Relaxed structures: GeO2

The crystal structure of GeO2 was changed from rutile to Pa-3 or fluorite. The composition was held, and the atoms and the lattice relaxed within each structure's symmetry.

GeO2 (Pa-3), relaxed in PBE (VASP):
{"group": "Pa-3", "cell": {"a": 4.767}, "sites": [["Ge", "4a", 0, 0, 0], ["O", "8c", 0.1568, 0.6568, 0.8432]]}

GeO2 (Fm-3m), unstable to distortion according to a learned potential, relaxed in PBE (VASP):
{"group": "Fm-3m", "cell": {"a": 4.835}, "sites": [["Ge", "4a", 0, 0, 0], ["O", "8c", 0.25, 0.25, 0.25]]}
